Crystal record: Nb3Te2 (I4/mmm)

The starting structure is a calculated one from the Open Quantum Materials Database.

Structure relaxed by r2SCAN+D3(BJ) in the program VASP. Also run on that structure: the hybrid HSE06+D3(BJ) (VASP). Relaxed separately: rev-vdW-DF2 (VASP).

Computing times, on virtual CPUs of a shared Intel Xeon server
Method | k-points | One run
r2SCAN+D3(BJ) (VASP) | 10×10×10 | 75 s on 4 CPUs
rev-vdW-DF2 (VASP) | 10×10×10 | 1.9 min on 2 CPUs
r2SCAN+rVV10 (VASP) | 10×10×10 | 5.1 min on 1 CPU
HSE06+D3(BJ) (VASP) | 10×10×10 | 45 min on 16 CPUs
One run is the wall time to compute the 5-atom cell from scratch, at fixed geometry with those k-points, plus any analysis of its bands, orbitals and charges, which differs between methods. HSE06+D3(BJ) (VASP) takes its exact exchange from every second k-point along each axis.

HSE06+D3(BJ) tends to make a metal's bands too wide and its moments too large, so a GGA is often nearer to measurement. The density of states is a broadened average over interpolated bands, and can be 20% or more from the value at the Fermi level itself. The k-mesh alone can make changes of about 3% in the density of states, so its trend here is hardly resolved.

Property | Method and value
Formation energy (eV/atom) | r2SCAN+D3(BJ) gives −0.413, rev-vdW-DF2 gives −0.344
Volume per atom (Å³) | r2SCAN+D3(BJ) gives 22.20, rev-vdW-DF2 gives 22.33
Density of states at E_F (states/eV per atom) | r2SCAN+D3(BJ) gives 0.47, HSE06+D3(BJ) gives 0.34, rev-vdW-DF2 gives 0.50

It has no band gap in r2SCAN+D3(BJ), and the states at the Fermi level are mainly Nb d. It has none in HSE06+D3(BJ) either.

The crystal is tetragonal (I4/mmm). Its primitive cell in JSON:
{"lattice_angstrom": [[0.0, -3.4895, 0.0], [-3.4895, 0.0, 0.0], [1.7448, -1.7448, -9.1149]], "species": ["Nb", "Nb", "Nb", "Te", "Te"], "fractional": [[0.0, 0.0, 0.0], [0.417, 0.583, 0.166], [0.583, 0.417, 0.834], [0.1637, 0.8363, 0.6727], [0.8363, 0.1637, 0.3273]]}